Relaxed structures: NiBi

Films of NiBi with (11-20) faces were cut to different thicknesses. Each has the bulk's composition, and bare surfaces. The in-plane lattice was held at the bulk's, and all atoms relaxed.

The (11-20) surface of NiBi (P63/mmc), 4.1 Å film, relaxed in PBEsol (VASP):
8
Lattice="5.1679 0 0 0 7.1106 0 0 0 15.0527" pbc="T T F"
Bi 3.876 1.778 6.227
Bi 1.292 5.333 6.227
Ni 0 0 7.526
Ni 2.584 0 7.526
Ni 0 3.555 7.526
Ni 2.584 3.555 7.526
Bi 1.292 1.778 8.826
Bi 3.876 5.333 8.826

The (11-20) surface of NiBi (P63/mmc), 6.2 Å film, relaxed in PBEsol (VASP):
12
Lattice="5.1679 0 0 0 7.1106 0 0 0 17.1054" pbc="T T F"
Bi 3.876 1.221 6.473
Bi 1.292 5.889 6.473
Ni 0 3.555 6.723
Ni 2.584 3.555 6.723
Ni 0 0 8.553
Ni 2.584 0 8.553
Bi 1.292 2.274 8.553
Bi 3.876 4.836 8.553
Ni 0 3.555 10.382
Ni 2.584 3.555 10.382
Bi 3.876 1.221 10.633
Bi 1.292 5.889 10.633

The (11-20) surface of NiBi (P63/mmc), 8.2 Å film, relaxed in PBEsol (VASP):
16
Lattice="5.1679 0 0 0 7.1106 0 0 0 19.158" pbc="T T F"
Bi 3.876 1.27 6.475
Bi 1.292 5.841 6.475
Ni 0 3.555 6.737
Ni 2.584 3.555 6.737
Ni 0 0 8.476
Ni 2.584 0 8.476
Bi 1.292 2.337 8.598
Bi 3.876 4.774 8.598
Bi 3.876 1.218 10.56
Bi 1.292 5.892 10.56
Ni 0 3.555 10.682
Ni 2.584 3.555 10.682
Ni 0 0 12.421
Ni 2.584 0 12.421
Bi 1.292 2.286 12.683
Bi 3.876 4.825 12.683
